Relaxed structures: TiMn2

In TiMn2, every Ti atom was replaced by Zr, Nb, Hf or Ta. Each began in the structure of TiMn2, and the atoms and the lattice relaxed within its symmetry.

TaMn2 (P63/mmc), spin-polarized, relaxed in PBEsol (VASP):
{"group": "P6_3/mmc", "cell": {"a": 4.747, "c": 7.793}, "sites": [["Mn", "2a", 0, 0, 0], ["Mn", "6h", 0.1718, 0.3437, 0.75], ["Ta", "4f", "1/3", "2/3", 0.0627]]}

ZrMn2 (P63/mmc), held on the lattice of TiMn2, relaxed in PBEsol (VASP):
{"group": "P6_3/mmc", "cell": {"a": 4.672, "c": 7.72}, "sites": [["Mn", "2a", 0, 0, 0], ["Mn", "6h", 0.1698, 0.3396, 0.75], ["Zr", "4f", "1/3", "2/3", 0.0622]]}
